Relaxed structures: SrCa3Hg2Sn2

One point defect at a time was put into SrCa3Hg2Sn2: Sr-on-Ca antisite (site 2 of 3); Ca-on-Hg antisite. The perfect cell has 32 atoms. Its lattice was held, and the atoms relaxed.

A neutral Sr-on-Ca antisite (site 2 of 3) in SrCa3Hg2Sn2 (P-4m2), 32-atom cell, relaxed in PBE:
{"group": "I-4m2", "cell": {"a": 11.071, "c": 15.466}, "sites": [["Ca", "2a", 0, 0, 0], ["Ca", "2c", 0, 0.5, 0.25], ["Ca", "2d", 0, 0.5, 0.75], ["Ca", "4e", 0, 0, 0.2489], ["Ca", "4f", 0, 0.5, 0.5005], ["Ca", "8h", 0.2495, 0.2505, 0.75], ["Hg", "8i", 0, 0.2507, 0.8685], ["Hg", "8i", 0, 0.2542, 0.3668], ["Sn", "8i", 0, 0.2508, 0.1305], ["Sn", "8i", 0, 0.2537, 0.6319], ["Sr", "2b", 0, 0, 0.5], ["Sr", "8g", 0.2492, 0.2492, 0]]}

A neutral Ca-on-Hg antisite in SrCa3Hg2Sn2 (P-4m2), 32-atom cell, relaxed in PBE:
32
Lattice="-7.7329 -7.8282 0 -7.7329 7.8282 0 7.7329 0 -7.8282" pbc="T T T"
Hg -0.094 -3.914 -7.821
Sn -3.79 3.745 -7.814
Ca -1.964 -5.883 -5.883
Sr 1.961 -1.922 -5.906
Ca 1.956 1.948 -5.88
Ca -1.953 5.883 -5.883
Sr -5.89 -2.054 -5.774
Ca -1.838 -2.066 -5.762
Ca -5.903 2.06 -5.768
Ca -1.823 2.066 -5.762
Sn -3.79 0.015 -4.083
Hg -3.794 -3.914 -3.914
Sn -0.046 -3.914 -3.914
Hg -7.827 0.008 -3.914
Hg -0.094 -0.008 -3.915
Hg -3.811 3.914 -3.914
Sn -0.071 3.914 -3.914
Sn -11.523 -0.015 -3.745
Sr -5.89 -5.774 -2.054
Ca -9.556 -2.066 -2.066
Ca -9.571 2.066 -2.066
Ca -5.903 5.768 -2.06
Ca -5.777 -1.948 -1.948
Ca -1.964 -1.945 -1.945
Sr -5.772 1.922 -1.922
Ca -1.953 1.945 -1.945
Sn -11.523 -3.745 -0.015
Sn -15.39 0 0
Ca -11.496 0 0
Sn -7.975 0 0
Hg -3.763 0 0
Hg -7.827 3.914 -0.008
